NaLiH4O2BrI (Pm)

This crystal was derived from Li2H4O2BrI (Pmm2) by replacing 50% of the Li by Na in an ordered pattern.

Structure relaxed by r2SCAN in our DFT code. Also run on that structure: the hybrid HSE06 (Quantum ESPRESSO). Relaxed separately: PBEsol (our DFT code) and the machine-learned potential MACE-MPA-0.

Computing times, on virtual CPUs of a shared AMD EPYC server
Method | k-points | One run
r2SCAN (our DFT code) | 6×4×5 | 50 s on 1 CPU
PBEsol (our DFT code) | 6×4×5 | 27 s on 1 CPU
r2SCAN+D3(BJ)-ATM (our DFT code) | 6×4×5 | 31 s on 1 CPU
rMGGAC (VASP) | 6×4×5 | not given
HSE06 (Quantum ESPRESSO) | 3×2×3 | not given
DD-PBE0 (VASP) | 3×2×3 | not given
HSE06+BSE (VASP) | 9×6×7 | not given
MACE-MPA-0 | n/a | under 1 s on 1 CPU
One run is the wall time to compute the 10-atom cell from scratch, at fixed geometry with those k-points, plus any analysis of its bands, orbitals and charges, which differs between methods. One run of DD-PBE0 (VASP) leaves out the run for its permittivity. The time of a method with +BSE in its name includes its semilocal bands and screening, but not the run whose gap it borrows.

Spin-orbit coupling is left out of the properties listed below, though the crystal holds I. The formation energy's elemental references include the Br2 molecule and the I2 molecule.

The crystal is monoclinic (Pm). Its primitive cell in fractional coordinates:
a, b, c = 4.342, 6.676, 5.461 Å; α, β, γ = 90.26°, 90°, 90°
H 0.1757 0.9534 0.3582
H 0.8243 0.9534 0.3582
H 0.1758 0.5331 0.6159
H 0.8242 0.5331 0.6159
Na 0 0.2664 0.0223
Li 0 0.751 0.9841
O 0 0.9565 0.2467
O 0 0.535 0.727
Br 0.5 0.5173 0.2403
I 0.5 0.0007 0.7419

Property | Method and value
Band gap (eV) | r2SCAN gives 4.40, HSE06 gives 4.93, PBEsol gives 3.79
Formation energy (eV/atom) | r2SCAN gives −1.321, PBEsol gives −1.285, MACE-MPA-0 gives −1.345
Volume per atom (Å³) | r2SCAN gives 15.83, PBEsol gives 15.43, MACE-MPA-0 gives 16.73
Harmonic-mean electron mass (m_e) | r2SCAN gives 0.370, PBEsol gives 0.351
Long-wavelength refractive index | r2SCAN gives 1.66, PBEsol gives 1.73

In r2SCAN the gap is direct; the valence edge is mainly I p. The hybrid DD-PBE0 in the program VASP disagrees on the band gap, giving 6.40 eV. Excitons were added by the Bethe-Salpeter equation (HSE06+BSE, in VASP), on PBEsol bands moved rigidly to the gap of HSE06. In tests, such excitons' binding energies lay up to 35% above those of published calculations. The ions are held still. In a polar crystal their screening weakens the real binding, at times severalfold if it is well under 1 eV. The equation's k-mesh and limited bands can put its refractive index 5% off, or 10% near the absorption edge. HSE06's gap is often 1 to 3 eV too narrow in a wide-gap crystal, and about 1 eV in a thin film, which puts the excitons too low by as much, and an index up to 15% too high. In HSE06+BSE, the lowest direct exciton's binding energy is 0.53 eV, the lowest bright exciton's energy is 4.41 eV and the mean refractive index at 589 nm is 1.87. The binding energy counts from the smallest direct gap, and that exciton is bright.

At 0 K, r2SCAN finds it unstable, with imaginary vibration at the zone centre (down to 39i cm⁻¹).